Relaxed structures: V2Ru

Films of V2Ru were cut with (10-10) or (11-20) faces. Each has the bulk's composition, and bare surfaces. Indices refer to the conventional cell of the ordered crystal (P-3m1). On the cubic axes of the simpler crystal in which V and Ru aren't told apart, (10-10) is of the type {211} and (11-20) is of the type {110}. The in-plane lattice was held at the bulk's, and all atoms relaxed.

V2Ru (P-3m1), relaxed in r2SCAN+D3(BJ)-ATM+SOC:
{"group": "P-3m1", "cell": {"a": 4.201, "c": 5.144}, "sites": [["Ru", "2d", "1/3", "2/3", 0.6665], ["V", "1a", 0, 0, 0], ["V", "1b", 0, 0, 0.5], ["V", "2d", "1/3", "2/3", 0.1605]]}

The (10-10) surface of V2Ru (P-3m1), 10.9 Å film, relaxed in r2SCAN:
18
Lattice="4.2097 0 0 0 5.156 0 0 0 22.6674" pbc="T T F"
V 0 0.9 6.577
Ru 0 3.481 6.657
V 2.105 2.561 7.643
V 2.105 0.039 7.668
Ru 0 1.669 8.903
V 0 4.299 8.877
V 2.105 0.809 10.104
Ru 2.105 3.412 10.097
V 0 0 11.334
V 0 2.578 11.334
Ru 2.105 1.744 12.57
V 2.105 4.347 12.564
V 0 0.857 13.791
Ru 0 3.487 13.764
V 2.105 2.595 15.025
V 2.105 5.117 14.999
Ru 0 1.675 16.01
V 0 4.256 16.09

The (10-10) surface of V2Ru (P-3m1), 10.9 Å film, relaxed in PBEsol:
18
Lattice="4.1852 0 0 0 5.1244 0 0 0 22.6674" pbc="T T F"
V 0 0.892 6.609
Ru 0 3.459 6.682
V 2.093 0.039 7.689
V 2.093 2.546 7.662
Ru 0 1.667 8.92
V 0 4.281 8.898
V 2.093 0.805 10.113
Ru 2.093 3.391 10.103
V 0 0 11.334
V 0 2.562 11.334
Ru 2.093 1.734 12.564
V 2.093 4.32 12.555
Ru 0 3.457 13.748
V 0 0.843 13.769
V 2.093 2.579 15.005
V 2.093 5.086 14.979
Ru 0 1.665 15.985
V 0 4.232 16.059

The (10-10) surface of V2Ru (P-3m1), 10.9 Å film, relaxed in r2SCAN+D3(BJ)-ATM+SOC:
18
Lattice="4.2006 0 0 0 5.1443 0 0 0 22.6674" pbc="T T F"
V 0 0.896 6.583
Ru 0 3.474 6.661
V 2.1 2.555 7.65
V 2.1 0.037 7.677
Ru 0 1.667 8.909
V 0 4.291 8.884
V 2.1 0.809 10.108
Ru 2.1 3.405 10.101
V 0 0 11.334
V 0 2.572 11.334
Ru 2.1 1.739 12.567
V 2.1 4.336 12.559
V 0 0.854 13.783
Ru 0 3.477 13.759
V 2.1 2.589 15.017
V 2.1 5.107 14.991
Ru 0 1.671 16.006
V 0 4.248 16.084

The (11-20) surface of V2Ru (P-3m1), 8.4 Å film, relaxed in r2SCAN:
24
Lattice="5.156 0 0 0 7.2913 0 0 0 19.2792" pbc="T T F"
V 4.315 1.189 6.507
V 0 3.646 6.522
V 2.578 3.646 6.538
V 0.841 6.102 6.507
Ru 1.683 1.212 6.601
Ru 3.473 6.079 6.601
V 0 0 8.581
V 2.578 0 8.562
V 0.829 2.436 8.558
Ru 3.453 2.442 8.593
Ru 1.703 4.85 8.593
V 4.327 4.856 8.558
Ru 1.703 1.204 10.686
V 4.327 1.21 10.721
V 0 3.646 10.698
V 2.578 3.646 10.717
V 0.829 6.081 10.721
Ru 3.453 6.087 10.686
V 2.578 0 12.741
Ru 3.473 2.434 12.678
Ru 1.683 4.858 12.678
V 0 0 12.758
V 0.841 2.456 12.772
V 4.315 4.835 12.772

The (11-20) surface of V2Ru (P-3m1), 8.4 Å film, relaxed in PBEsol:
24
Lattice="5.1244 0 0 0 7.249 0 0 0 19.2792" pbc="T T F"
V 4.291 1.187 6.533
V 0 3.625 6.543
V 0.833 6.062 6.533
Ru 1.675 1.203 6.608
V 2.562 3.625 6.561
Ru 3.449 6.046 6.608
V 0 0 8.588
V 2.562 0 8.567
V 0.823 2.423 8.569
Ru 3.429 2.428 8.601
Ru 1.695 4.821 8.601
V 4.301 4.826 8.569
Ru 1.695 1.196 10.678
V 4.301 1.202 10.71
V 0 3.625 10.691
V 2.562 3.625 10.712
V 0.823 6.047 10.71
Ru 3.429 6.053 10.678
V 0 0 12.736
V 2.562 0 12.719
V 0.833 2.437 12.746
Ru 3.449 2.421 12.671
Ru 1.675 4.828 12.671
V 4.291 4.812 12.746

The (11-20) surface of V2Ru (P-3m1), 8.4 Å film, relaxed in r2SCAN+D3(BJ)-ATM+SOC:
24
Lattice="5.1443 0 0 0 7.2757 0 0 0 19.2792" pbc="T T F"
V 4.305 1.188 6.511
V 0 3.638 6.526
V 2.572 3.638 6.542
V 0.84 6.088 6.511
Ru 1.68 1.21 6.603
Ru 3.464 6.066 6.603
V 0 0 8.584
V 2.572 0 8.566
V 0.828 2.43 8.563
Ru 3.445 2.436 8.596
Ru 1.7 4.84 8.596
V 4.317 4.845 8.563
Ru 1.7 1.202 10.684
V 4.317 1.208 10.716
V 0 3.638 10.695
V 2.572 3.638 10.713
V 0.828 6.068 10.716
Ru 3.445 6.074 10.684
V 2.572 0 12.737
Ru 3.464 2.428 12.676
Ru 1.68 4.847 12.676
V 0 0 12.753
V 0.84 2.45 12.768
V 4.305 4.826 12.768
